Relaxed structures: Al3PSb2

In Al3PSb2, one P atom in 5 was replaced by Ge, As or Sn. All runs used one cell of 30 atoms, in which the atoms and the lattice relaxed.

Al3PSb2 (Cm), relaxed in revPBE+D3(BJ) (CP2K):
{"group": "Cm", "cell": {"a": 7.164, "b": 12.447, "c": 4.141, "beta": 125.31}, "sites": [["Al", "2a", 0.0345, 0, 0.0342], ["Al", "4b", 0.4821, 0.1524, 0.9821], ["P", "2a", 0.2454, 0, 0.7453], ["Sb", "4b", 0.253, 0.3352, 0.7531]]}

Ge substituting for P in Al3PSb2 (Cm), 1 in 5, relaxed in PBEsol (VASP):
30
Lattice="6.2579 -6.3119 2.9881 -6.2579 -6.3119 -2.9881 8.3422 0 -5.9727" pbc="T T T"
Al 4.185 -8.26 -5.837
Al 8.337 -8.237 -5.847
Al 4.185 -4.364 -5.837
Al 8.337 -4.387 -5.847
Sb 4.155 -10.552 -4.472
Sb 8.38 -10.542 -4.496
P -4.128 -6.312 -4.462
P 0.02 -6.312 -4.464
P 4.155 -6.312 -4.465
Sb 4.155 -2.072 -4.472
Sb 8.38 -2.082 -4.496
P 8.296 -6.312 -4.449
Al -2.058 -6.312 -3.196
Al 2.087 -6.312 -3.181
Al 6.224 -6.312 -3.194
Al 10.38 -6.312 -3.184
Al 2.055 -10.698 -2.871
Al 6.279 -10.711 -2.892
Al 2.055 -1.925 -2.871
Al 6.279 -1.912 -2.892
Sb -2.084 -8.379 -1.522
Sb 2.067 -8.406 -1.525
Sb 6.25 -8.41 -1.546
Sb -2.084 -4.245 -1.522
Sb 2.067 -4.218 -1.525
Sb 6.25 -4.214 -1.546
Al 4.167 -8.263 0.093
Al 4.167 -4.361 0.093
Ge 4.176 -6.312 1.547
Al 6.315 -6.312 2.785

Ge substituting for P in Al3PSb2 (Cm), 1 in 5, relaxed in revPBE+D3(BJ) (CP2K):
30
Lattice="6.1877 -6.2335 2.9597 -6.1877 -6.2335 -2.9597 8.2477 0 -5.9142" pbc="T T T"
Al 4.139 -8.157 -5.779
Al 8.243 -8.133 -5.79
Al 4.139 -4.31 -5.779
Al 8.243 -4.334 -5.79
Sb 8.287 -10.412 -4.451
Sb 8.287 -2.055 -4.451
Sb 4.107 -10.423 -4.427
P -4.078 -6.234 -4.415
P 0.019 -6.234 -4.416
P 4.107 -6.234 -4.419
P 8.198 -6.234 -4.404
Sb 4.107 -2.044 -4.427
Al -2.032 -6.234 -3.166
Al 2.064 -6.234 -3.154
Al 6.151 -6.234 -3.166
Al 10.254 -6.234 -3.153
Al 6.209 -10.583 -2.865
Al 6.209 -1.884 -2.865
Al 2.029 -10.568 -2.842
Al 2.029 -1.899 -2.842
Sb -2.061 -8.278 -1.508
Sb 2.041 -8.3 -1.514
Sb 6.181 -8.304 -1.535
Sb -2.061 -4.189 -1.508
Sb 2.041 -4.168 -1.514
Sb 6.181 -4.163 -1.535
Al 4.12 -8.153 0.085
Al 4.12 -4.314 0.085
Ge 4.129 -6.234 1.548
Al 6.253 -6.234 2.76

As substituting for P in Al3PSb2 (Cm), 1 in 5, relaxed in PBEsol (VASP):
30
Lattice="6.2991 -6.3113 2.9657 -6.2991 -6.3113 -2.9657 8.3986 0 -5.9311" pbc="T T T"
Al 4.203 -8.245 -5.818
Al 8.396 -8.237 -5.822
Al 4.203 -4.377 -5.818
Al 8.396 -4.386 -5.822
Sb 8.412 -10.535 -4.458
Sb 8.412 -2.087 -4.458
Sb 4.194 -10.537 -4.445
P -4.172 -6.311 -4.433
P 0.01 -6.311 -4.427
P 4.19 -6.311 -4.431
P 8.371 -6.311 -4.424
Sb 4.194 -2.085 -4.445
Al -2.083 -6.311 -3.168
Al 2.102 -6.311 -3.167
Al 6.278 -6.311 -3.171
Al 10.434 -6.311 -3.129
Al 2.088 -10.692 -2.859
Al 6.309 -10.705 -2.867
Al 2.088 -1.93 -2.859
Al 6.309 -1.918 -2.867
Sb -2.1 -8.378 -1.495
Sb 2.083 -8.395 -1.506
Sb 6.305 -8.399 -1.518
Sb -2.1 -4.245 -1.495
Sb 2.083 -4.228 -1.506
Sb 6.305 -4.223 -1.518
Al 4.199 -8.291 0.067
Al 4.199 -4.331 0.067
As 4.201 -6.311 1.513
Al 6.37 -6.311 2.795

As substituting for P in Al3PSb2 (Cm), 1 in 5, relaxed in revPBE+D3(BJ) (CP2K):
30
Lattice="6.2291 -6.24 2.9308 -6.2291 -6.24 -2.9308 8.3053 0 -5.8612" pbc="T T T"
Al 8.303 -8.141 -5.753
Al 8.303 -4.339 -5.753
Al 4.157 -8.151 -5.748
Al 4.157 -4.329 -5.748
Sb 4.147 -10.419 -4.393
Sb 8.32 -10.417 -4.406
P -4.124 -6.24 -4.378
P 0.011 -6.24 -4.37
P 4.143 -6.24 -4.375
P 8.276 -6.24 -4.369
Sb 4.147 -2.061 -4.393
Sb 8.32 -2.063 -4.406
Al -2.059 -6.24 -3.133
Al 2.079 -6.24 -3.132
Al 6.207 -6.24 -3.137
Al 10.315 -6.24 -3.094
Al 2.063 -10.574 -2.825
Al 6.24 -10.587 -2.833
Al 2.063 -1.906 -2.825
Al 6.24 -1.893 -2.833
Sb -2.077 -8.282 -1.479
Sb 2.059 -8.299 -1.49
Sb 6.235 -8.304 -1.503
Sb -2.077 -4.198 -1.479
Sb 2.059 -4.181 -1.49
Sb 6.235 -4.176 -1.503
Al 4.153 -8.195 0.066
Al 4.153 -4.285 0.066
As 4.154 -6.24 1.502
Al 6.302 -6.24 2.76

Sn substituting for P in Al3PSb2 (Cm), 1 in 5, relaxed in PBEsol (VASP):
30
Lattice="6.3627 -6.314 3.0056 -6.3627 -6.314 -3.0056 8.4535 0 -5.9474" pbc="T T T"
Al 4.225 -8.277 -5.818
Al 8.443 -8.248 -5.829
Al 4.225 -4.351 -5.818
Al 8.443 -4.38 -5.829
P -4.136 -6.314 -4.475
P 4.187 -6.314 -4.456
Sb 4.213 -10.556 -4.415
Sb 8.515 -10.532 -4.431
P 0.028 -6.314 -4.448
P 8.353 -6.314 -4.429
Sb 4.213 -2.071 -4.415
Sb 8.515 -2.096 -4.431
Al -2.065 -6.314 -3.204
Al 2.113 -6.314 -3.181
Al 6.26 -6.314 -3.197
Al -6.155 -6.314 -3.144
Al 10.38 -6.314 -3.1
Al 2.063 -10.706 -2.88
Al 6.375 -10.736 -2.889
Al 2.063 -1.922 -2.88
Al 6.375 -1.892 -2.889
Sb -2.12 -8.355 -1.49
Sb 2.066 -8.413 -1.528
Sb 6.369 -8.41 -1.55
Sb -2.12 -4.273 -1.49
Sb 2.066 -4.215 -1.528
Sb 6.369 -4.218 -1.55
Al 4.219 -8.397 -0.013
Al 4.219 -4.231 -0.013
Sn 4.262 -6.314 1.584

Sn substituting for P in Al3PSb2 (Cm), 1 in 5, relaxed in r2SCAN (VASP):
30
Lattice="6.3732 -6.3308 3.0116 -6.3732 -6.3308 -3.0116 8.4716 0 -5.9677" pbc="T T T"
Al 4.236 -8.297 -5.837
Al 8.462 -8.272 -5.848
Al 4.236 -4.365 -5.837
Al 8.462 -4.389 -5.848
P -4.147 -6.331 -4.49
P 0.027 -6.331 -4.471
P 4.2 -6.331 -4.472
P 8.373 -6.331 -4.45
Sb 4.222 -10.581 -4.43
Sb 8.531 -10.561 -4.445
Sb 4.222 -2.08 -4.43
Sb 8.531 -2.101 -4.445
Al -2.07 -6.331 -3.213
Al 2.116 -6.331 -3.192
Al 6.278 -6.331 -3.205
Al -6.166 -6.331 -3.147
Al 10.398 -6.331 -3.107
Al 6.388 -10.758 -2.899
Al 2.073 -10.731 -2.887
Al 2.073 -1.93 -2.887
Al 6.388 -1.903 -2.899
Sb 6.381 -8.431 -1.551
Sb 6.381 -4.231 -1.551
Sb -2.123 -8.374 -1.492
Sb 2.07 -8.434 -1.533
Sb -2.123 -4.288 -1.492
Sb 2.07 -4.228 -1.533
Al 4.226 -8.43 -0.017
Al 4.226 -4.231 -0.017
Sn 4.267 -6.331 1.578

Sn substituting for P in Al3PSb2 (Cm), 1 in 5, relaxed in revPBE+D3(BJ) (CP2K):
30
Lattice="6.2951 -6.2434 2.9723 -6.2951 -6.2434 -2.9723 8.3638 0 -5.8816" pbc="T T T"
Al 4.182 -8.185 -5.751
Al 8.353 -8.154 -5.763
Al 4.182 -4.302 -5.751
Al 8.353 -4.332 -5.763
Sb 4.168 -10.439 -4.364
Sb 8.428 -10.415 -4.382
P -4.084 -6.243 -4.423
P 0.031 -6.243 -4.394
P 4.14 -6.243 -4.405
P 8.258 -6.243 -4.378
Sb 8.428 -2.072 -4.382
Sb 4.168 -2.047 -4.364
Al -2.039 -6.243 -3.169
Al 6.188 -6.243 -3.164
Al -6.079 -6.243 -3.11
Al 2.091 -6.243 -3.148
Al 10.26 -6.243 -3.067
Al 6.31 -10.62 -2.858
Al 6.31 -1.866 -2.858
Al 2.038 -10.588 -2.847
Al 2.038 -1.898 -2.847
Sb -2.098 -8.26 -1.474
Sb 2.04 -8.318 -1.514
Sb 6.302 -8.317 -1.537
Sb -2.098 -4.227 -1.474
Sb 2.04 -4.169 -1.514
Sb 6.302 -4.17 -1.537
Al 4.173 -8.304 -0.017
Al 4.173 -4.183 -0.017
Sn 4.218 -6.243 1.573
